Relaxed structures from a DFT study of Re on Si's site in Si3N4 (P63/m)

They can include metastable forms and reference structures, such as a clean host or a free molecule. Learned potentials proposed many of the starting structures, and made any amorphous part.

A periodic cell (N96ReSi71, charge +1, atomic moments summing to 1.8 μB), relaxed in r2SCAN:
168
Lattice="0 13.1731 0 11.4083 6.5866 0 -3.8028 6.5866 -11.6244" pbc="T T T"
N -2.431 8.547 -10.9
N 1.018 10.991 -10.9
N 3.801 10.979 -10.897
Si 5.397 11.643 -10.899
Si -2.115 11.742 -10.903
Si 2.418 12.012 -10.901
N -2.348 13.437 -10.906
N 5.21 13.376 -10.9
N 1.353 15.133 -10.905
Si -0.218 15.861 -10.907
Re 7.213 15.963 -10.899
N 4.943 17.453 -10.897
N -2.782 17.596 -10.9
N 0.01 17.573 -10.901
N 7.637 17.774 -10.898
Si 1.602 18.245 -10.896
Si -1.376 18.612 -10.899
Si 6.172 18.708 -10.896
N 1.406 19.966 -10.892
N 5.18 21.749 -10.893
Si 3.588 22.437 -10.891
Si 2.18 14.679 -9.453
N 3.773 15.349 -9.452
N 2.462 17.801 -9.455
N -1.411 6.382 -9.441
Si -1.59 8.1 -9.422
N -0.006 8.782 -9.444
N 2.781 8.758 -9.442
Si 0.218 10.494 -9.444
N -1.362 11.218 -9.45
N 6.229 11.206 -9.44
N 2.389 12.959 -9.449
Si 5.108 14.269 -9.407
Si -2.416 14.359 -9.444
N -1.02 15.375 -9.45
Si 4.021 17.051 -9.43
N 6.145 19.581 -9.426
Si 1.38 20.913 -9.442
Si 6.008 21.315 -9.432
N 7.604 21.969 -9.444
Si 7.819 23.687 -9.445
N 6.53 15.254 -9.261
Si -1.375 5.43 -7.988
N -2.418 8.559 -7.968
Si 3.584 9.253 -7.987
N 1.018 10.991 -7.993
N 3.794 10.964 -7.993
Si 5.386 11.625 -7.977
Si -2.212 11.657 -7.998
Si 2.42 12.01 -7.993
N 5.163 13.341 -7.956
N -2.402 13.38 -8.012
N 1.369 15.138 -7.999
Si -0.206 15.858 -8.004
N 0.015 17.571 -7.999
N 4.828 17.563 -7.989
N 7.6 17.552 -8.009
Si 1.608 18.244 -7.996
Si 6.214 18.601 -7.985
N 1.414 19.964 -7.992
N 5.176 21.745 -7.98
N 8.628 24.173 -7.989
Si 7.409 15.832 -7.897
N -1.379 11.197 -6.551
Si 2.212 14.682 -6.551
N -1.021 15.346 -6.566
Si 8.986 20.911 -6.554
N -1.403 6.375 -6.533
Si 1.384 7.736 -6.537
Si -1.58 8.098 -6.519
N 0.005 8.778 -6.534
N 2.785 8.752 -6.536
Si 0.209 10.495 -6.541
Si 7.818 10.495 -6.538
N 6.231 11.192 -6.529
N 2.389 12.96 -6.545
Si 5.175 14.311 -6.514
N 6.585 15.327 -6.48
N 3.803 15.359 -6.543
Si 4.012 17.073 -6.534
N 2.434 17.788 -6.541
N 6.191 19.548 -6.538
Si 6.015 21.278 -6.535
N 7.607 21.951 -6.542
N 0.003 4.384 -5.089
Si 1.594 5.064 -5.089
Si -1.38 5.423 -5.084
N 1.411 6.788 -5.085
N 5.177 8.55 -5.085
Si 3.593 9.255 -5.088
N 1.016 10.995 -5.091
N 3.803 10.97 -5.087
N 8.626 10.99 -5.084
Si 5.394 11.643 -5.076
Si 2.422 12.01 -5.092
N 5.207 13.365 -5.066
N 1.38 15.14 -5.103
N 8.986 15.138 -5.073
Si -0.205 15.84 -5.127
N 4.819 17.577 -5.087
N 7.603 17.554 -5.084
Si 9.195 18.231 -5.095
Si 6.221 18.596 -5.085
N 9.01 19.954 -5.11
Si 7.399 15.837 -5.046
Si 2.222 14.683 -3.656
N -1.02 15.328 -3.694
Si 8.978 20.899 -3.66
N 2.426 4.615 -3.632
N 6.189 6.373 -3.635
Si 1.383 7.741 -3.636
Si 6.011 8.097 -3.635
N 0.003 8.778 -3.63
N 2.784 8.762 -3.636
N 7.604 8.772 -3.637
Si 0.213 10.495 -3.638
Si 7.816 10.486 -3.637
N 6.237 11.198 -3.624
N 2.397 12.962 -3.642
N 9.997 12.961 -3.629
Si 5.184 14.319 -3.62
Si 9.821 14.69 -3.625
N 6.586 15.335 -3.609
N 3.808 15.365 -3.637
Si 4.012 17.081 -3.635
N 10.033 17.779 -3.644
Si -0.196 2.661 -2.277
N -0.003 4.381 -2.165
Si 1.593 5.073 -2.184
Si 6.222 5.423 -2.185
N 1.404 6.796 -2.177
N 5.169 8.55 -2.187
Si 3.594 9.271 -2.192
N 1.022 11.001 -2.186
N 3.817 10.983 -2.178
N 8.632 10.976 -2.181
Si 5.41 11.655 -2.172
Si 2.428 12.017 -2.187
Si 10.018 12.014 -2.183
N 5.214 13.376 -2.166
N 1.384 15.145 -2.207
N 8.981 15.158 -2.181
Si 7.388 15.839 -2.165
N 4.821 17.577 -2.184
N 7.595 17.55 -2.176
Si 9.188 18.211 -2.195
N 8.965 19.927 -2.219
N 10.331 8.669 -0.914
Si 8.909 7.682 -0.769
Si 2.212 14.686 -0.753
Si 4.022 3.907 -0.732
N 2.442 4.632 -0.732
N 6.191 6.373 -0.73
Si 1.388 7.774 -0.743
Si 5.982 8.092 -0.732
N -0.001 8.796 -0.728
N 2.784 8.789 -0.741
N 7.575 8.762 -0.727
Si 0.214 10.514 -0.731
Si 7.824 10.464 -0.741
N 6.265 11.214 -0.712
N 2.391 12.968 -0.733
N 9.949 12.994 -0.741
Si 5.182 14.326 -0.719
Si 9.812 14.727 -0.73
N 6.583 15.344 -0.713
N 3.797 15.368 -0.728
N 10.032 17.792 -0.734

A periodic cell (N96ReSi71, charge -1), relaxed in r2SCAN:
168
Lattice="0 13.1731 0 11.4083 6.5866 0 -3.8028 6.5866 -11.6244" pbc="T T T"
N -2.457 8.572 -10.899
N 1.021 10.979 -10.901
N 3.791 10.97 -10.897
Si -2.13 11.736 -10.902
Si 5.382 11.654 -10.901
Si 2.411 12.01 -10.902
N 5.171 13.364 -10.903
N -2.296 13.457 -10.905
N 1.341 15.132 -10.906
Si -0.222 15.872 -10.906
Re 7.046 16.075 -10.9
N 4.921 17.471 -10.901
N -2.791 17.601 -10.9
N -0.001 17.584 -10.903
N 7.648 17.878 -10.896
Si 1.595 18.247 -10.898
Si -1.388 18.631 -10.9
Si 6.189 18.7 -10.897
N 1.398 19.967 -10.894
N 5.179 21.756 -10.894
Si 3.581 22.431 -10.891
Si -1.638 8.129 -9.47
Si 2.181 14.68 -9.457
N 3.761 15.352 -9.456
N 2.453 17.801 -9.456
N -1.415 6.391 -9.439
N 2.781 8.745 -9.441
N -0.012 8.779 -9.438
Si 0.213 10.486 -9.445
N -1.345 11.237 -9.445
N 6.22 11.206 -9.441
N 2.365 12.956 -9.449
Si 5.145 14.307 -9.427
Si -2.411 14.359 -9.446
N -1.026 15.392 -9.446
Si 4.023 17.046 -9.44
N 6.106 19.588 -9.419
Si 1.362 20.915 -9.441
Si 6.006 21.31 -9.433
N 7.604 21.97 -9.443
Si 7.81 23.691 -9.446
N 6.551 15.182 -9.192
Si -1.38 5.443 -7.994
N -2.385 8.584 -7.959
Si 3.582 9.251 -7.99
N 1.022 10.982 -7.99
N 3.788 10.959 -7.995
Si -2.22 11.648 -8.007
Si 5.375 11.639 -7.982
Si 2.417 12.01 -7.994
N 5.117 13.334 -7.961
N -2.412 13.379 -8.011
N 1.365 15.139 -8
Si -0.207 15.865 -8.004
N 7.596 17.544 -7.994
N 0.009 17.577 -7.995
N 4.817 17.567 -7.991
Si 1.605 18.243 -7.998
Si 6.213 18.591 -7.997
N 1.411 19.964 -7.989
N 5.178 21.756 -7.979
N 8.622 24.179 -7.99
Si 7.418 15.8 -7.917
Si 2.216 14.686 -6.555
N -1.022 15.347 -6.57
Si 8.984 20.91 -6.555
N -1.403 6.379 -6.531
Si 1.385 7.736 -6.535
Si -1.573 8.105 -6.527
N 2.788 8.748 -6.535
N 0.015 8.781 -6.521
Si 0.206 10.498 -6.541
Si 7.815 10.499 -6.539
N -1.378 11.206 -6.549
N 6.228 11.195 -6.534
N 2.377 12.96 -6.544
Si 5.184 14.313 -6.536
N 6.599 15.316 -6.467
N 3.805 15.361 -6.545
Si 4.013 17.074 -6.54
N 2.432 17.789 -6.541
N 6.19 19.547 -6.542
Si 6.015 21.274 -6.538
N 7.606 21.954 -6.544
N 0.002 4.383 -5.094
Si 1.593 5.062 -5.087
Si -1.379 5.425 -5.084
N 1.412 6.787 -5.082
N 5.178 8.552 -5.086
Si 3.594 9.255 -5.09
N 1.015 10.998 -5.088
N 3.801 10.971 -5.091
N 8.623 10.997 -5.086
Si 5.392 11.649 -5.082
Si 2.419 12.014 -5.09
N 5.205 13.367 -5.074
N 1.388 15.146 -5.108
N 8.998 15.144 -5.071
Si -0.203 15.836 -5.127
N 4.819 17.579 -5.089
N 7.604 17.555 -5.078
Si 9.194 18.238 -5.095
Si 6.221 18.596 -5.089
N 9.002 19.958 -5.108
Si 7.406 15.833 -5.049
Si 2.228 14.694 -3.651
N -1.009 15.322 -3.708
N 3.818 15.365 -3.651
N 2.429 4.618 -3.633
N 6.18 6.373 -3.638
Si 1.382 7.74 -3.632
Si 6.013 8.098 -3.635
N 0.005 8.782 -3.625
N 2.782 8.765 -3.639
N 7.603 8.776 -3.642
Si 0.209 10.501 -3.635
Si 7.814 10.49 -3.636
N 6.231 11.198 -3.629
N 2.397 12.968 -3.644
N 9.997 12.96 -3.629
Si 5.189 14.32 -3.629
Si 9.823 14.689 -3.623
N 6.595 15.329 -3.61
Si 4.013 17.08 -3.635
N 10.032 17.787 -3.641
Si 8.986 20.904 -3.646
Si -0.187 2.63 -2.258
N -0.006 4.374 -2.178
Si 1.587 5.063 -2.176
Si 6.219 5.424 -2.185
N 1.403 6.796 -2.175
N 5.165 8.552 -2.19
Si 3.594 9.279 -2.194
N 1.018 11.008 -2.185
N 3.811 10.991 -2.186
N 8.619 10.983 -2.185
Si 5.407 11.658 -2.173
Si 2.423 12.031 -2.182
Si 10.018 12.005 -2.175
N 5.212 13.377 -2.174
N 1.416 15.167 -2.215
N 8.984 15.169 -2.183
Si 7.387 15.836 -2.163
N 7.588 17.545 -2.175
N 4.825 17.569 -2.187
Si 9.175 18.226 -2.193
N 8.919 19.923 -2.221
N 10.341 8.608 -0.987
Si 8.944 7.721 -0.754
N 9.912 13.002 -0.751
Si 4.016 3.899 -0.733
N 2.458 4.651 -0.735
N 6.167 6.37 -0.731
Si 1.393 7.775 -0.738
Si 5.982 8.093 -0.731
N -0.001 8.798 -0.728
N 2.779 8.808 -0.747
N 7.56 8.765 -0.729
Si 0.205 10.518 -0.729
Si 7.825 10.459 -0.736
N 6.255 11.214 -0.716
N 2.388 12.978 -0.736
Si 5.164 14.328 -0.723
Si 2.165 14.716 -0.704
Si 9.809 14.725 -0.731
N 6.583 15.332 -0.715
N 3.791 15.366 -0.735
N 10.023 17.793 -0.736

A periodic cell (N96ReSi71, charge -3), relaxed in r2SCAN:
168
Lattice="0 13.1731 0 11.4083 6.5866 0 -3.8028 6.5866 -11.6244" pbc="T T T"
Re 7.09 15.29 -11.475
N 7.567 17.548 -10.979
N -2.157 8.708 -10.889
N 3.76 10.903 -10.894
N 1.016 10.986 -10.897
Si -2.281 11.562 -10.919
Si 5.328 11.619 -10.878
Si 2.427 12.003 -10.894
N -2.376 13.36 -10.895
N 1.315 15.116 -10.896
Si -0.242 15.862 -10.89
N -2.783 17.593 -10.894
N -0.014 17.573 -10.895
N 4.783 17.6 -10.911
Si 1.583 18.238 -10.903
Si -1.388 18.642 -10.908
Si 6.25 18.558 -10.922
N 1.421 19.962 -10.901
N 5.195 21.716 -10.898
Si 3.599 22.377 -10.903
N 4.881 13.258 -10.815
Si -1.552 8.143 -9.468
Si 5.148 14.312 -9.451
Si 2.181 14.677 -9.456
Si 4.01 17.064 -9.461
N 6.188 19.541 -9.457
Si 6.025 21.256 -9.451
N -1.403 6.389 -9.439
N 0.065 8.783 -9.371
Si 0.202 10.498 -9.445
N -1.369 11.219 -9.44
N 6.219 11.19 -9.439
N 2.33 12.95 -9.437
Si -2.421 14.303 -9.447
N 6.519 15.271 -9.357
N -1.039 15.358 -9.43
N 3.753 15.362 -9.449
N 2.415 17.779 -9.449
Si 1.397 20.902 -9.438
N 2.822 21.876 -9.442
N 7.61 21.949 -9.442
Si 7.809 23.67 -9.449
Si 7.395 15.811 -8.053
Si -1.386 5.438 -8.001
N -2.396 8.57 -7.994
Si 3.603 9.243 -8
N 1.013 10.993 -7.979
N 3.791 10.958 -7.998
Si -2.216 11.641 -7.997
Si 5.379 11.651 -7.99
Si 2.41 12.009 -7.992
N 5.146 13.347 -7.963
N -2.393 13.376 -7.973
N 1.359 15.134 -7.994
Si -0.221 15.844 -7.979
N 7.607 17.547 -7.993
N -0.008 17.56 -7.987
N 4.808 17.593 -8.006
Si 1.589 18.225 -7.994
Si 6.232 18.583 -8.016
N 1.416 19.947 -7.984
N 5.192 21.724 -7.993
N 8.618 24.173 -7.992
Si -1.589 8.109 -6.552
Si 5.207 14.327 -6.553
Si 2.221 14.69 -6.556
N 3.814 15.364 -6.557
Si 4.021 17.079 -6.555
N 6.208 19.547 -6.555
N -1.409 6.379 -6.54
Si 1.381 7.737 -6.541
N 2.793 8.748 -6.545
N 0.007 8.78 -6.518
Si 0.204 10.499 -6.532
Si 7.817 10.495 -6.54
N -1.374 11.215 -6.524
N 6.229 11.187 -6.542
N 2.388 12.961 -6.54
N -1.012 15.347 -6.517
N 6.613 15.339 -6.535
N 2.431 17.781 -6.541
Si 8.997 20.911 -6.516
Si 6.026 21.269 -6.545
N 7.613 21.952 -6.534
N 0.007 4.387 -5.104
Si 1.598 5.064 -5.087
Si -1.373 5.429 -5.089
N 1.406 6.793 -5.085
N 5.183 8.55 -5.093
Si 3.598 9.259 -5.095
N 1.014 11.002 -5.077
N 3.807 10.975 -5.101
N 8.625 10.999 -5.088
Si 5.401 11.652 -5.092
Si 2.422 12.016 -5.088
N 5.24 13.372 -5.092
N 1.403 15.148 -5.106
N 8.999 15.156 -5.092
Si -0.193 15.835 -5.051
Si 7.413 15.851 -5.101
N 4.837 17.587 -5.108
N 7.618 17.571 -5.082
Si 9.204 18.262 -5.067
Si 6.236 18.605 -5.099
N 9.026 19.984 -5.05
N 2.466 4.643 -3.651
N 2.771 8.781 -3.651
Si 2.272 14.702 -3.668
N 3.864 15.368 -3.702
Si 4.035 17.084 -3.65
N -0.967 2.169 -3.593
N 6.194 6.38 -3.645
Si 1.377 7.752 -3.634
Si 6.021 8.104 -3.633
N 0.001 8.797 -3.631
N 7.612 8.784 -3.631
Si 0.203 10.518 -3.616
Si 7.823 10.494 -3.628
N 6.228 11.185 -3.64
N 2.413 12.967 -3.648
N 9.985 12.976 -3.646
Si 5.226 14.326 -3.647
Si 9.822 14.697 -3.639
N 6.625 15.345 -3.637
N 10.033 17.819 -3.607
Si 9.026 20.934 -3.562
N 0.033 4.452 -2.283
N 1.53 15.22 -2.252
Si 1.615 5.087 -2.191
Si 6.224 5.431 -2.186
N 1.431 6.819 -2.183
N 5.13 8.53 -2.203
Si 3.569 9.269 -2.187
N 1.011 11.022 -2.167
N 3.793 10.98 -2.197
N 8.621 11.001 -2.18
Si 5.388 11.648 -2.189
Si 2.421 12.045 -2.173
Si 10.041 12.016 -2.185
N 5.238 13.368 -2.203
N 9.001 15.156 -2.188
Si 7.418 15.849 -2.182
N 4.834 17.582 -2.2
N 7.603 17.566 -2.176
Si -0.097 2.703 -2.08
N 8.942 6.81 -2.124
Si 9.185 18.279 -2.145
N 3.885 15.379 -0.793
Si 4.021 3.913 -0.737
N 2.456 4.643 -0.748
N 6.137 6.362 -0.73
Si 1.381 7.735 -0.709
Si 5.941 8.084 -0.733
N 0.007 8.793 -0.723
N 2.766 8.784 -0.728
N 7.482 8.788 -0.744
Si 0.189 10.524 -0.714
Si 7.798 10.476 -0.73
N 6.212 11.208 -0.737
N 2.471 12.992 -0.738
N 9.973 12.975 -0.743
Si 5.206 14.318 -0.745
Si 9.829 14.689 -0.732
Si 2.254 14.75 -0.724
N 6.633 15.294 -0.741
N 9.982 17.74 -0.702
Si 8.903 7.781 -0.588
N 11.205 7.131 -0.411

A periodic cell (N96ReSi71, charge -2, atomic moments summing to 0.8 μB), relaxed in r2SCAN:
168
Lattice="0 13.1731 0 11.4083 6.5866 0 -3.8028 6.5866 -11.6244" pbc="T T T"
N -2.444 8.667 -10.894
N 1.049 10.958 -10.9
N 3.796 10.955 -10.897
Si 5.382 11.644 -10.899
Si -1.994 11.816 -10.905
Si 2.425 12.003 -10.901
N 5.123 13.338 -10.901
N -2.128 13.537 -10.901
N 1.328 15.123 -10.903
Si -0.226 15.885 -10.903
Re 6.994 16.282 -10.884
N 4.868 17.487 -10.902
N -2.789 17.601 -10.897
N -0.001 17.596 -10.9
N 7.818 18.053 -10.922
Si 1.598 18.247 -10.896
Si -1.392 18.642 -10.896
Si 6.266 18.635 -10.902
N 1.404 19.966 -10.894
N 5.191 21.755 -10.895
Si 3.591 22.416 -10.894
Si -1.65 8.16 -9.485
Si 2.177 14.675 -9.452
N -1.423 6.408 -9.441
N -0.003 8.778 -9.428
Si 0.245 10.478 -9.436
N 6.223 11.2 -9.439
N -1.275 11.277 -9.429
N 2.357 12.949 -9.446
Si 5.14 14.281 -9.428
Si -2.379 14.382 -9.44
N 3.755 15.337 -9.449
N -1.019 15.444 -9.421
Si 4.018 17.034 -9.448
N 2.442 17.794 -9.447
N 6.102 19.572 -9.43
Si 1.363 20.913 -9.441
Si 6.013 21.284 -9.44
N 2.789 21.905 -9.443
N 7.611 21.961 -9.447
Si 7.812 23.684 -9.445
N 6.538 15.129 -9.23
Si -1.384 5.457 -7.997
N -2.389 8.59 -7.964
Si 3.589 9.238 -7.994
N 3.792 10.944 -7.994
N 1.051 10.963 -7.976
Si -2.212 11.646 -8.021
Si 5.375 11.63 -7.98
Si 2.43 12.005 -7.989
N -2.392 13.385 -8.011
N 1.363 15.141 -7.99
Si 7.395 15.784 -7.971
Si -0.201 15.886 -7.982
N 7.603 17.534 -8.012
N 0.01 17.595 -7.979
N 4.812 17.557 -7.993
Si 1.607 18.249 -7.991
Si 6.214 18.576 -8.022
N 1.417 19.968 -7.985
N 5.186 21.745 -7.983
N 8.623 24.183 -7.989
N 5.085 13.314 -7.948
N -1.37 11.208 -6.552
N 6.194 19.535 -6.554
Si 8.994 20.91 -6.551
N -1.408 6.382 -6.527
Si 1.385 7.735 -6.531
Si -1.579 8.11 -6.534
N 2.794 8.739 -6.537
N 0.014 8.779 -6.516
Si 0.213 10.495 -6.538
Si 7.818 10.494 -6.54
N 6.23 11.189 -6.531
N 2.373 12.958 -6.538
Si 5.184 14.308 -6.542
Si 2.215 14.685 -6.545
N 6.602 15.307 -6.486
N -1.018 15.356 -6.55
N 3.804 15.358 -6.539
Si 4.014 17.07 -6.543
N 2.433 17.788 -6.535
Si 6.02 21.262 -6.545
N 7.609 21.949 -6.545
N 0.003 4.384 -5.085
Si 1.595 5.059 -5.078
Si -1.38 5.425 -5.078
N 1.414 6.786 -5.078
N 5.181 8.544 -5.091
Si 3.599 9.254 -5.095
N 1.018 10.994 -5.082
N 3.801 10.971 -5.093
N 8.624 10.992 -5.087
Si 5.393 11.649 -5.082
Si 2.418 12.016 -5.084
N 5.203 13.367 -5.073
N 1.388 15.147 -5.097
N 9.001 15.142 -5.071
Si -0.204 15.835 -5.096
Si 7.407 15.826 -5.066
N 4.821 17.574 -5.093
N 7.608 17.55 -5.083
Si 9.198 18.235 -5.098
Si 6.224 18.591 -5.099
N 9.009 19.957 -5.106
N -1.008 15.315 -3.678
N 2.436 4.623 -3.626
N 6.18 6.367 -3.644
Si 1.388 7.739 -3.627
Si 6.015 8.093 -3.637
N 0.008 8.777 -3.623
N 2.785 8.772 -3.644
N 7.603 8.771 -3.647
Si 0.211 10.496 -3.63
Si 7.817 10.484 -3.634
N 6.232 11.196 -3.632
N 2.389 12.972 -3.639
N 9.997 12.953 -3.62
Si 5.188 14.322 -3.631
Si 2.219 14.701 -3.633
Si 9.825 14.681 -3.623
N 6.601 15.323 -3.618
N 3.814 15.365 -3.648
Si 4.017 17.079 -3.636
N 10.035 17.781 -3.644
Si 8.987 20.897 -3.636
Si -0.215 2.625 -2.191
N -0.002 4.371 -2.173
Si 1.592 5.062 -2.159
Si 6.234 5.418 -2.19
N 1.417 6.802 -2.168
N 5.161 8.55 -2.195
Si 3.6 9.3 -2.204
N 1.018 11.01 -2.181
N 3.811 11.01 -2.198
N 8.614 10.971 -2.184
Si 5.409 11.663 -2.176
Si 2.417 12.046 -2.17
Si 10.016 11.994 -2.155
N 5.218 13.38 -2.176
N 1.405 15.177 -2.2
N 8.993 15.164 -2.183
Si 7.394 15.826 -2.169
N 4.857 17.548 -2.2
N 7.598 17.534 -2.175
Si 9.181 18.219 -2.194
N 8.9 19.907 -2.224
N 10.324 8.578 -0.927
N 2.532 4.691 -0.753
N 2.783 8.858 -0.763
Si 4.051 3.89 -0.74
N 6.16 6.362 -0.733
Si 8.941 7.699 -0.745
Si 1.424 7.796 -0.738
Si 5.976 8.087 -0.73
N 0.005 8.788 -0.723
N 7.553 8.75 -0.732
Si 7.819 10.447 -0.73
Si 0.207 10.511 -0.726
N 6.243 11.207 -0.722
N 2.378 12.997 -0.725
N 9.897 12.987 -0.747
Si 5.166 14.327 -0.723
Si 2.151 14.749 -0.681
Si 9.815 14.699 -0.728
N 6.592 15.32 -0.719
N 3.8 15.364 -0.74
N 10.027 17.788 -0.734

A periodic cell (N96ReSi71, atomic moments summing to 0.9 μB), relaxed in r2SCAN:
168
Lattice="0 13.1731 0 11.4083 6.5866 0 -3.8028 6.5866 -11.6244" pbc="T T T"
N -2.452 8.531 -10.901
N 1.015 10.985 -10.9
N 3.796 10.978 -10.897
Si 5.392 11.648 -10.899
Si -2.148 11.72 -10.903
Si 2.411 12.009 -10.901
N -2.341 13.435 -10.906
N 5.215 13.374 -10.901
N 1.348 15.132 -10.905
Si -0.22 15.864 -10.908
Re 7.096 15.979 -10.901
N 4.939 17.449 -10.899
N -2.786 17.599 -10.9
N 0.006 17.576 -10.902
N 7.617 17.8 -10.897
Si 1.599 18.246 -10.897
Si -1.381 18.62 -10.9
Si 6.18 18.707 -10.896
N 1.401 19.966 -10.893
N 5.179 21.755 -10.893
Si 3.583 22.436 -10.89
Si -1.62 8.11 -9.454
N 2.378 12.957 -9.45
Si 2.181 14.678 -9.456
N 3.767 15.349 -9.453
N -1.023 15.379 -9.451
N 2.459 17.801 -9.456
N -1.409 6.383 -9.439
N -0.014 8.779 -9.442
N 2.778 8.754 -9.441
Si 0.208 10.489 -9.445
N -1.364 11.223 -9.447
N 6.225 11.206 -9.439
Si 5.132 14.297 -9.417
Si -2.416 14.356 -9.449
Si 4.022 17.048 -9.434
N 6.127 19.587 -9.422
Si 1.368 20.916 -9.442
Si 6.005 21.316 -9.432
N 7.603 21.97 -9.444
Si 7.816 23.689 -9.445
N 6.52 15.262 -9.205
Si -1.375 5.435 -7.991
N -2.407 8.566 -7.965
Si 3.582 9.254 -7.988
N 1.017 10.989 -7.994
N 3.79 10.964 -7.993
Si 5.38 11.634 -7.98
Si -2.214 11.659 -8
Si 2.417 12.01 -7.994
N 5.151 13.342 -7.961
N -2.403 13.384 -8.011
N 1.367 15.137 -8.001
Si -0.206 15.859 -8.007
N 0.014 17.571 -7.998
N 4.822 17.57 -7.988
N 7.6 17.559 -7.989
Si 1.607 18.243 -7.997
Si 6.213 18.602 -7.986
N 1.413 19.964 -7.991
N 5.177 21.753 -7.978
N 8.626 24.177 -7.989
Si 7.418 15.831 -7.89
Si 2.214 14.685 -6.554
N -1.021 15.348 -6.571
Si 8.985 20.914 -6.555
N -1.402 6.377 -6.533
Si 1.384 7.736 -6.536
Si -1.577 8.101 -6.525
N 0.01 8.78 -6.528
N 2.786 8.751 -6.535
Si 0.208 10.497 -6.542
Si 7.816 10.499 -6.539
N -1.377 11.203 -6.549
N 6.229 11.196 -6.531
N 2.384 12.96 -6.545
Si 5.181 14.313 -6.523
N 6.591 15.327 -6.467
N 3.805 15.361 -6.545
Si 4.013 17.075 -6.536
N 2.433 17.788 -6.541
N 6.189 19.552 -6.536
Si 6.014 21.28 -6.535
N 7.606 21.955 -6.541
N 0.003 4.385 -5.095
Si 1.594 5.064 -5.089
Si -1.38 5.426 -5.085
N 1.411 6.788 -5.084
N 5.178 8.554 -5.084
Si 3.593 9.257 -5.088
N 1.016 10.997 -5.09
N 3.802 10.972 -5.089
N 8.624 10.995 -5.085
Si 5.393 11.646 -5.078
Si 2.421 12.012 -5.093
N 5.207 13.367 -5.07
N 1.385 15.142 -5.106
N 8.991 15.143 -5.073
Si -0.202 15.84 -5.133
N 4.82 17.579 -5.087
N 7.604 17.557 -5.077
Si 9.195 18.236 -5.095
Si 6.221 18.599 -5.084
N 9.007 19.958 -5.11
Si 7.403 15.838 -5.042
Si 2.226 14.687 -3.653
N -1.015 15.328 -3.708
Si 8.982 20.902 -3.654
N 2.428 4.617 -3.633
N 6.185 6.374 -3.634
Si 1.382 7.742 -3.635
Si 6.012 8.099 -3.633
N 0.004 8.782 -3.629
N 2.782 8.764 -3.638
N 7.604 8.775 -3.639
Si 0.211 10.5 -3.636
Si 7.816 10.489 -3.636
N 6.235 11.198 -3.627
N 2.399 12.964 -3.644
N 9.996 12.964 -3.631
Si 5.187 14.32 -3.623
Si 9.822 14.692 -3.625
N 6.59 15.333 -3.606
N 3.813 15.365 -3.644
Si 4.012 17.081 -3.635
N 10.033 17.785 -3.643
Si -0.187 2.66 -2.285
N -0.003 4.387 -2.184
Si 1.591 5.073 -2.182
Si 6.219 5.423 -2.183
N 1.404 6.799 -2.178
N 5.167 8.55 -2.187
Si 3.593 9.273 -2.192
N 1.021 11.004 -2.186
N 3.816 10.984 -2.183
N 8.625 10.984 -2.184
Si 5.409 11.656 -2.172
Si 2.428 12.022 -2.186
Si 10.017 12.015 -2.182
N 5.213 13.376 -2.169
N 1.395 15.151 -2.212
N 8.982 15.166 -2.183
Si 7.387 15.84 -2.161
N 4.819 17.574 -2.183
N 7.593 17.55 -2.174
Si 9.182 18.221 -2.193
N 8.952 19.929 -2.217
N 10.32 8.677 -0.973
Si 8.932 7.71 -0.761
Si 4.012 3.902 -0.731
N 2.44 4.637 -0.733
N 6.18 6.371 -0.729
Si 1.388 7.77 -0.738
Si 5.981 8.092 -0.731
N -0.002 8.797 -0.728
N 2.78 8.793 -0.743
N 7.567 8.763 -0.728
Si 0.211 10.516 -0.731
Si 7.825 10.461 -0.739
N 6.262 11.214 -0.714
N 2.394 12.969 -0.738
N 9.931 13 -0.746
Si 5.17 14.328 -0.72
Si 2.183 14.696 -0.722
Si 9.809 14.728 -0.73
N 6.581 15.34 -0.713
N 3.789 15.365 -0.732
N 10.028 17.793 -0.735
